Monoclinic KAg2SbSe3S from first principles

This crystal was built from KLi2SbSe4 (I-42m) by replacing 25% of the Se by S in an ordered pattern, then replacing Li by Ag.

Our DFT code relaxed the cell in PBEsol, with our DFT code's soft PAW datasets, plane waves to 420 eV, Gaussian smearing of 0.02 eV. That geometry also served for the hybrid HSE06 (VASP). A copy was also relaxed with the machine-learned potential PET-MAD-S 1.6.

Computing times, on virtual CPUs of a shared AMD EPYC server
Method | k-points | One run
PBEsol (our DFT code) | 5×5×5 | 69 s on 1 CPU
r2SCAN (our DFT code) | 5×5×5 | 62 s on 1 CPU
r2SCANh (VASP) | 3×3×3 | not given
HSE06 (VASP) | 3×3×3 | not given
PET-MAD-S 1.6 | n/a | under 1 s on 1 CPU
One run is the wall time to compute the 8-atom cell from scratch, at fixed geometry with those k-points, plus any analysis of its bands, orbitals and charges, which differs between methods.

Spin-orbit coupling is left out of the properties listed below, though the crystal holds Sb. The formation energy's elemental references include the S8 molecule.

Property | Method and value
Band gap (eV) | PBEsol gives 0.28, HSE06 gives 1.26
Formation energy (eV/atom) | PBEsol gives −0.332, PET-MAD-S 1.6 gives −0.469
Volume per atom (Å³) | PBEsol gives 26.92, PET-MAD-S 1.6 gives 28.12
Bulk modulus (GPa) | PBEsol gives 26

r2SCAN-L in the program VASP has no result, as it relaxes the crystal to another structure.

At 0 K, PBEsol finds no imaginary vibration at the zone centre, though r2SCAN in our DFT code finds a vibration that is very soft or unstable.

data_KAg2SbSe3S
_symmetry_space_group_name_H-M 'Cm'
_symmetry_Int_Tables_number 8
_cell_length_a 9.566
_cell_length_b 9.308
_cell_length_c 6.643
_cell_angle_alpha 90
_cell_angle_beta 133.26
_cell_angle_gamma 90
loop_
_atom_site_label
_atom_site_fract_x
_atom_site_fract_y
_atom_site_fract_z
Ag1 0.4606 0.2676 0.4519
K1 0.0712 0 0.067
S1 0.831 0 0.4478
Se1 0.3253 0.2206 0.9555
Se2 0.5215 0 0.6532
Sb1 0.5047 0 0.0173